Relaxed structures: BaCa2Sn

Biaxial strain was applied to BaCa2Sn in the (001) plane. Positive strain is tensile. Indices refer to the conventional cell of the ordered crystal (Cmcm). The atoms and the rest of the lattice relaxed, so that the only stress is the imposed one.

BaCa2Sn (Cmcm), relaxed in PBEsol (our DFT code):
{"group": "Cmcm", "cell": {"a": 5.115, "b": 13.247, "c": 9.015}, "sites": [["Ba", "4c", 0, 0.0583, 0.75], ["Ca", "8f", 0, 0.3478, 0.5536], ["Sn", "4c", 0, 0.2209, 0.25]]}

BaCa2Sn (Cmcm), relaxed in r2SCAN+D3(BJ)-ATM+SOC (our DFT code):
{"group": "Cmcm", "cell": {"a": 5.188, "b": 13.494, "c": 8.937}, "sites": [["Ba", "4c", 0, 0.0584, 0.25], ["Ca", "8f", 0, 0.3475, 0.0521], ["Sn", "4c", 0, 0.2174, 0.75]]}

BaCa2Sn (Cmcm), relaxed in HSE06 (our DFT code):
{"group": "Cmcm", "cell": {"a": 5.102, "b": 13.565, "c": 9.399}, "sites": [["Ba", "4c", 0, 0.0576, 0.75], ["Ca", "8f", 0, 0.3466, 0.5562], ["Sn", "4c", 0, 0.227, 0.25]]}

BaCa2Sn (Cmcm), relaxed in HISS (our DFT code):
{"group": "Cmcm", "cell": {"a": 5.082, "b": 13.597, "c": 9.448}, "sites": [["Ba", "4c", 0, 0.0579, 0.25], ["Ca", "8f", 0, 0.3465, 0.0568], ["Sn", "4c", 0, 0.2282, 0.75]]}

BaCa2Sn (Cmcm), relaxed in AM05 (SIESTA):
{"group": "Cmcm", "cell": {"a": 5.1, "b": 13.287, "c": 9.09}, "sites": [["Ba", "4c", 0, 0.0588, 0.75], ["Ca", "8f", 0, 0.3487, 0.5546], ["Sn", "4c", 0, 0.2223, 0.25]]}

BaCa2Sn (Cmcm), -0.8% biaxial strain in the (001) plane, relaxed in r2SCAN (our DFT code):
{"group": "Cmcm", "cell": {"a": 5.128, "b": 13.472, "c": 9.215}, "sites": [["Ba", "4c", 0, 0.0572, 0.25], ["Ca", "8f", 0, 0.3466, 0.0548], ["Sn", "4c", 0, 0.2233, 0.75]]}

BaCa2Sn (Cmcm), -0.8% biaxial strain in the (001) plane, relaxed in PBEsol (our DFT code):
{"group": "Cmcm", "cell": {"a": 5.074, "b": 13.141, "c": 9.108}, "sites": [["Ba", "4c", 0, 0.0579, 0.25], ["Ca", "8f", 0, 0.3478, 0.0546], ["Sn", "4c", 0, 0.2232, 0.75]]}

BaCa2Sn (Cmcm), -0.8% biaxial strain in the (001) plane, relaxed in r2SCAN+D3(BJ)-ATM+SOC (our DFT code):
{"group": "Cmcm", "cell": {"a": 5.148, "b": 13.386, "c": 9.032}, "sites": [["Ba", "4c", 0, 0.0584, 0.25], ["Ca", "8f", 0, 0.3475, 0.0533], ["Sn", "4c", 0, 0.2199, 0.75]]}

BaCa2Sn (Cmcm), -0.8% biaxial strain in the (001) plane, relaxed in HSE06 (our DFT code):
{"group": "Cmcm", "cell": {"a": 5.061, "b": 13.458, "c": 9.473}, "sites": [["Ba", "4c", 0, 0.0578, 0.25], ["Ca", "8f", 0, 0.347, 0.0568], ["Sn", "4c", 0, 0.2285, 0.75]]}

BaCa2Sn (Cmcm), -0.8% biaxial strain in the (001) plane, relaxed in HISS (our DFT code):
{"group": "Cmcm", "cell": {"a": 5.042, "b": 13.487, "c": 9.518}, "sites": [["Ba", "4c", 0, 0.0581, 0.75], ["Ca", "8f", 0, 0.3469, 0.5573], ["Sn", "4c", 0, 0.2294, 0.25]]}

BaCa2Sn (Cmcm), -0.8% biaxial strain in the (001) plane, relaxed in AM05 (SIESTA):
{"group": "Cmcm", "cell": {"a": 5.058, "b": 13.181, "c": 9.171}, "sites": [["Ba", "4c", 0, 0.0585, 0.75], ["Ca", "8f", 0, 0.3488, 0.5554], ["Sn", "4c", 0, 0.2242, 0.25]]}

BaCa2Sn (Cmcm), +0.8% biaxial strain in the (001) plane, relaxed in r2SCAN (our DFT code):
{"group": "Cmcm", "cell": {"a": 5.211, "b": 13.689, "c": 9.024}, "sites": [["Ba", "4c", 0, 0.057, 0.25], ["Ca", "8f", 0, 0.3463, 0.0526], ["Sn", "4c", 0, 0.2185, 0.75]]}

BaCa2Sn (Cmcm), +0.8% biaxial strain in the (001) plane, relaxed in PBEsol (our DFT code):
{"group": "Cmcm", "cell": {"a": 5.156, "b": 13.353, "c": 8.919}, "sites": [["Ba", "4c", 0, 0.0584, 0.75], ["Ca", "8f", 0, 0.3477, 0.5524], ["Sn", "4c", 0, 0.2184, 0.25]]}

BaCa2Sn (Cmcm), +0.8% biaxial strain in the (001) plane, relaxed in r2SCAN+D3(BJ)-ATM+SOC (our DFT code):
{"group": "Cmcm", "cell": {"a": 5.231, "b": 13.602, "c": 8.828}, "sites": [["Ba", "4c", 0, 0.0584, 0.75], ["Ca", "8f", 0, 0.3476, 0.5505], ["Sn", "4c", 0, 0.2144, 0.25]]}

BaCa2Sn (Cmcm), +0.8% biaxial strain in the (001) plane, relaxed in HSE06 (our DFT code):
{"group": "Cmcm", "cell": {"a": 5.143, "b": 13.675, "c": 9.324}, "sites": [["Ba", "4c", 0, 0.0574, 0.75], ["Ca", "8f", 0, 0.3463, 0.5556], ["Sn", "4c", 0, 0.2254, 0.25]]}

BaCa2Sn (Cmcm), +0.8% biaxial strain in the (001) plane, relaxed in HISS (our DFT code):
{"group": "Cmcm", "cell": {"a": 5.124, "b": 13.705, "c": 9.379}, "sites": [["Ba", "4c", 0, 0.0576, 0.25], ["Ca", "8f", 0, 0.3461, 0.0562], ["Sn", "4c", 0, 0.2267, 0.75]]}

BaCa2Sn (Cmcm), +0.8% biaxial strain in the (001) plane, relaxed in AM05 (SIESTA):
{"group": "Cmcm", "cell": {"a": 5.14, "b": 13.394, "c": 9.007}, "sites": [["Ba", "4c", 0, 0.0591, 0.25], ["Ca", "8f", 0, 0.3486, 0.0537], ["Sn", "4c", 0, 0.2201, 0.75]]}

BaCa2Sn (Cmcm), +1.6% biaxial strain in the (001) plane, relaxed in r2SCAN (our DFT code):
{"group": "Cmcm", "cell": {"a": 5.252, "b": 13.798, "c": 8.92}, "sites": [["Ba", "4c", 0, 0.0567, 0.25], ["Ca", "8f", 0, 0.3463, 0.0511], ["Sn", "4c", 0, 0.2156, 0.75]]}

BaCa2Sn (Cmcm), +1.6% biaxial strain in the (001) plane, relaxed in PBEsol (our DFT code):
{"group": "Cmcm", "cell": {"a": 5.197, "b": 13.459, "c": 8.815}, "sites": [["Ba", "4c", 0, 0.0585, 0.25], ["Ca", "8f", 0, 0.3477, 0.051], ["Sn", "4c", 0, 0.2155, 0.75]]}

BaCa2Sn (Cmcm), +1.6% biaxial strain in the (001) plane, relaxed in r2SCAN+D3(BJ)-ATM+SOC (our DFT code):
{"group": "Cmcm", "cell": {"a": 5.272, "b": 13.71, "c": 8.715}, "sites": [["Ba", "4c", 0, 0.0583, 0.25], ["Ca", "8f", 0, 0.3476, 0.0487], ["Sn", "4c", 0, 0.2112, 0.75]]}

BaCa2Sn (Cmcm), +1.6% biaxial strain in the (001) plane, relaxed in HSE06 (our DFT code):
{"group": "Cmcm", "cell": {"a": 5.184, "b": 13.783, "c": 9.244}, "sites": [["Ba", "4c", 0, 0.0569, 0.25], ["Ca", "8f", 0, 0.3459, 0.0547], ["Sn", "4c", 0, 0.2234, 0.75]]}

BaCa2Sn (Cmcm), +1.6% biaxial strain in the (001) plane, relaxed in HISS (our DFT code):
{"group": "Cmcm", "cell": {"a": 5.164, "b": 13.814, "c": 9.306}, "sites": [["Ba", "4c", 0, 0.0571, 0.75], ["Ca", "8f", 0, 0.3457, 0.5554], ["Sn", "4c", 0, 0.225, 0.25]]}

BaCa2Sn (Cmcm), +1.6% biaxial strain in the (001) plane, relaxed in AM05 (SIESTA):
{"group": "Cmcm", "cell": {"a": 5.181, "b": 13.5, "c": 8.918}, "sites": [["Ba", "4c", 0, 0.0592, 0.75], ["Ca", "8f", 0, 0.3484, 0.5526], ["Sn", "4c", 0, 0.2176, 0.25]]}

BaCa2Sn (Cmcm), +1.6% biaxial strain in the (001) plane, other dimensions held, relaxed in r2SCAN (our DFT code):
{"group": "Cmcm", "cell": {"a": 5.252, "b": 13.798, "c": 9.122}, "sites": [["Ba", "4c", 0, 0.056, 0.25], ["Ca", "8f", 0, 0.3453, 0.0533], ["Sn", "4c", 0, 0.2194, 0.75]]}

BaCa2Sn (Cmcm), +1.6% biaxial strain in the (001) plane, other dimensions held, relaxed in PBEsol (our DFT code):
{"group": "Cmcm", "cell": {"a": 5.197, "b": 13.459, "c": 9.016}, "sites": [["Ba", "4c", 0, 0.0574, 0.25], ["Ca", "8f", 0, 0.3467, 0.0531], ["Sn", "4c", 0, 0.2193, 0.75]]}

BaCa2Sn (Cmcm), +1.6% biaxial strain in the (001) plane, other dimensions held, relaxed in r2SCAN+D3(BJ)-ATM+SOC (our DFT code):
{"group": "Cmcm", "cell": {"a": 5.272, "b": 13.71, "c": 8.934}, "sites": [["Ba", "4c", 0, 0.0571, 0.25], ["Ca", "8f", 0, 0.3465, 0.0513], ["Sn", "4c", 0, 0.2155, 0.75]]}

BaCa2Sn (Cmcm), +1.6% biaxial strain in the (001) plane, other dimensions held, relaxed in HSE06 (our DFT code):
{"group": "Cmcm", "cell": {"a": 5.184, "b": 13.783, "c": 9.398}, "sites": [["Ba", "4c", 0, 0.0568, 0.25], ["Ca", "8f", 0, 0.3455, 0.056], ["Sn", "4c", 0, 0.2258, 0.75]]}

BaCa2Sn (Cmcm), +1.6% biaxial strain in the (001) plane, other dimensions held, relaxed in HISS (our DFT code):
{"group": "Cmcm", "cell": {"a": 5.164, "b": 13.814, "c": 9.446}, "sites": [["Ba", "4c", 0, 0.0571, 0.75], ["Ca", "8f", 0, 0.3453, 0.5566], ["Sn", "4c", 0, 0.227, 0.25]]}

BaCa2Sn (Cmcm), +1.6% biaxial strain in the (001) plane, other dimensions held, relaxed in AM05 (SIESTA):
{"group": "Cmcm", "cell": {"a": 5.181, "b": 13.5, "c": 9.092}, "sites": [["Ba", "4c", 0, 0.0584, 0.75], ["Ca", "8f", 0, 0.3476, 0.5543], ["Sn", "4c", 0, 0.2207, 0.25]]}
